Crystal record: NaTi2PbO6 (C2/c)

The starting structure is a calculated one from the Alexandria database (agm004974810).

VASP relaxed the cell in r2SCAN, with PBE PAW potentials (O, Na_pv, Ti_sv, Pb_d), a 520 eV cutoff, Gaussian smearing of 0.1 eV. A copy was also relaxed with the machine-learned potential MACE-MPA-0.

Computing times, on virtual CPUs of a shared Intel Xeon server
Method | k-points | One run
r2SCAN (VASP) | 5×5×6 | not given
r2SCAN (GPAW) | 5×5×6 | 32 min on 8 CPUs
TASK (VASP) | 5×5×6 | not given
HSE06 (VASP) | 3×3×3 | not given
MACE-MPA-0 | n/a | under 1 s on 1 CPU
One run is the wall time to compute the 20-atom cell from scratch, at fixed geometry with those k-points, plus any analysis of its bands, orbitals and charges, which differs between methods.

A machine-learned potential finds that this structure, once disturbed, distorts and gains at least 18 meV per atom.

data_NaTi2PbO6
_symmetry_space_group_name_H-M 'C2/c'
_symmetry_Int_Tables_number 15
_cell_length_a 10.483
_cell_length_b 9.904
_cell_length_c 6.23
_cell_angle_alpha 90
_cell_angle_beta 111.54
_cell_angle_gamma 90
loop_
_atom_site_label
_atom_site_fract_x
_atom_site_fract_y
_atom_site_fract_z
O1 0.3804 0.081 0.3509
O2 0.1319 0.2493 0.1528
O3 0.136 0.0146 0.4565
Na1 0 0.2343 0.75
Ti1 0.1908 0.0824 0.2278
Pb1 0 0.4006 0.25

Na has 4 O at 2.38 to 2.43 Å; Ti has 4 O at 1.77 to 1.85 Å; Pb has 6 O at 2.27 to 2.39 Å.

At 0 K, MACE-MPA-0 finds it unstable, with imaginary vibration at the zone centre (down to 190i cm⁻¹).

Property | Method and value
Formation energy (eV/atom) | r2SCAN gives −2.521, MACE-MPA-0 gives −2.491
Volume per atom (Å³) | r2SCAN gives 15.04, MACE-MPA-0 gives 15.62
Bulk modulus (GPa) | MACE-MPA-0 gives 60

It has no band gap in r2SCAN.